Orthorhombic ZrNb2 from first principles

ZrNb2 was modelled from TiNb2 (C2/m) by replacing Ti by Zr.

Structure relaxed by r2SCAN in a DFT program. Relaxed separately: the hybrid HSE06, PBEsol and the machine-learned potential PET-MAD-S 1.6.

Computing times, on virtual CPUs of a shared AMD EPYC server
Method | k-points | One run
r2SCAN | 12×8×12 | 2.3 min on 1 CPU
PBEsol | 12×8×12 | 80 s on 1 CPU
HISS | 10×7×10 | 61 s on 8 CPUs
HSE06 | 10×7×10 | 64 s on 8 CPUs
PET-MAD-S 1.6 | n/a | under 1 s on 1 CPU
One run is the wall time to compute the 6-atom cell from scratch, at fixed geometry with those k-points, plus any analysis of its bands, orbitals and charges, which differs between methods.

HSE06 tends to make a metal's bands too wide and its moments too large, so a GGA is often nearer to measurement. The density of states is a broadened average over interpolated bands, and can be 20% or more from the value at the Fermi level itself.

data_ZrNb2
_symmetry_space_group_name_H-M 'Cmcm'
_symmetry_Int_Tables_number 63
_cell_length_a 3.406
_cell_length_b 13.839
_cell_length_c 5.002
_cell_angle_alpha 90
_cell_angle_beta 90
_cell_angle_gamma 90
loop_
_atom_site_label
_atom_site_fract_x
_atom_site_fract_y
_atom_site_fract_z
Zr1 0 0.0824 0.75
Nb1 0 0.2442 0.25
Nb2 0 0.598 0.25

At 0 K, r2SCAN finds no imaginary vibration at the zone centre, though HSE06 finds almost no stiffness against one strain. In r2SCAN it is unstable against its elements.

Formation energy (eV/atom): r2SCAN gives 0.071, HSE06 gives 0.092, PBEsol gives 0.057, PET-MAD-S 1.6 gives 0.070
Volume per atom (Å³): r2SCAN gives 19.65, HSE06 gives 19.55, PBEsol gives 18.95, PET-MAD-S 1.6 gives 19.87
Bulk modulus (GPa): PBEsol gives 137, PET-MAD-S 1.6 gives 105
Density of states at E_F (states/eV per atom): r2SCAN gives 1.32, HSE06 gives 1.00, PBEsol gives 1.40
Shear modulus (GPa): PBEsol gives 18, PET-MAD-S 1.6 gives 19
Debye temperature from elasticity (K): PBEsol gives 188, PET-MAD-S 1.6 gives 196
Highest phonon at Γ (cm⁻¹): r2SCAN gives 206, PBEsol gives 201, PET-MAD-S 1.6 gives 204

It has no band gap in r2SCAN, and the states at the Fermi level are mainly Nb d and Zr d. It has none in HISS or HSE06 either.